Trigonal BaPbI from first principles

The starting structure is a calculated one from the Alexandria database (agm005699060).

r2SCAN+D3(BJ): meta-GGA DFT (VASP), gave the structure
rev-vdW-DF2: plane-wave DFT (Quantum ESPRESSO), relaxed for itself
SevenNet-l3i5+D3(BJ): machine-learned potential, relaxed for itself

Computing times, on virtual CPUs of a shared Intel Xeon server
Method | k-points | One run
r2SCAN+D3(BJ) (VASP) | 6×6×6 | not given
rev-vdW-DF2 (Quantum ESPRESSO) | 6×6×6 | 3.4 min on 8 CPUs
r2SCAN (VASP) | 6×6×6 | not given
MVS (VASP) | 6×6×6 | not given
HSE06+D3(BJ) (VASP) | 3×3×3 | not given
HSE03 (VASP) | 3×3×3 | not given
SevenNet-l3i5+D3(BJ) | n/a | under 1 s on 1 CPU
One run is the wall time to compute the 6-atom cell from scratch, at fixed geometry with those k-points, plus any analysis of its bands, orbitals and charges, which differs between methods.

The formation energy's elemental references include the I2 molecule.

The crystal is trigonal (R-3m). Its primitive cell in extended XYZ format, in Å:
6
Lattice="4.9583 0 0 -2.4792 -4.294 0 0 2.8627 -12.3297" pbc="T T T"
I 2.479 -1.431 -4.551
I 0 0 -7.779
Ba 2.479 -1.431 -9.645
Ba 0 0 -2.685
Pb 2.479 1.431 -11.714
Pb 0 -2.863 -0.615

Property | Method and value
Formation energy (eV/atom) | r2SCAN+D3(BJ) gives −1.436, rev-vdW-DF2 gives −1.265, SevenNet-l3i5+D3(BJ) gives −1.231
Volume per atom (Å³) | r2SCAN+D3(BJ) gives 43.75, rev-vdW-DF2 gives 43.74, SevenNet-l3i5+D3(BJ) gives 44.07
Bulk modulus (GPa) | SevenNet-l3i5+D3(BJ) gives 13

It has no band gap in r2SCAN+D3(BJ).

At 0 K, SevenNet-l3i5+D3(BJ) finds no imaginary vibration in a supercell of 24 atoms.